Relaxed structures: Cs2O

Hydrostatic pressure was applied to Cs2O. The atoms and the lattice relaxed at each pressure.

Cs2O (R-3m), relaxed in PBEsol (VASP):
{"group": "R-3m", "cell": {"a": 4.125, "c": 20.638}, "sites": [["Cs", "6c", 0, 0, 0.2601], ["O", "3a", 0, 0, 0]]}

Cs2O (R-3m), relaxed in LDA (Quantum ESPRESSO):
{"group": "R-3m", "cell": {"a": 3.994, "c": 19.366}, "sites": [["Cs", "6c", 0, 0, 0.2554], ["O", "3a", 0, 0, 0]]}

Cs2O (R-3m), at 1.5 GPa, relaxed in PBEsol (VASP):
{"group": "R-3m", "cell": {"a": 4.035, "c": 18.963}, "sites": [["Cs", "6c", 0, 0, 0.2533], ["O", "3a", 0, 0, 0]]}

Cs2O (R-3m), at 1.5 GPa, relaxed in LDA (Quantum ESPRESSO):
{"group": "R-3m", "cell": {"a": 3.921, "c": 18.652}, "sites": [["Cs", "6c", 0, 0, 0.2521], ["O", "3a", 0, 0, 0]]}

Cs2O (R-3m), at 3 GPa, relaxed in PBEsol (VASP):
{"group": "R-3m", "cell": {"a": 3.962, "c": 18.532}, "sites": [["Cs", "6c", 0, 0, 0.2511], ["O", "3a", 0, 0, 0]]}

Cs2O (R-3m), at 3 GPa, relaxed in LDA (Quantum ESPRESSO):
{"group": "R-3m", "cell": {"a": 3.858, "c": 18.374}, "sites": [["Cs", "6c", 0, 0, 0.2505], ["O", "3a", 0, 0, 0]]}

Cs2O (R-3m), at 4.5 GPa, relaxed in PBEsol (VASP):
{"group": "R-3m", "cell": {"a": 3.9, "c": 18.317}, "sites": [["Cs", "6c", 0, 0, 0.2498], ["O", "3a", 0, 0, 0]]}

Cs2O (R-3m), at 4.5 GPa, relaxed in LDA (Quantum ESPRESSO):
{"group": "R-3m", "cell": {"a": 3.803, "c": 18.223}, "sites": [["Cs", "6c", 0, 0, 0.2494], ["O", "3a", 0, 0, 0]]}
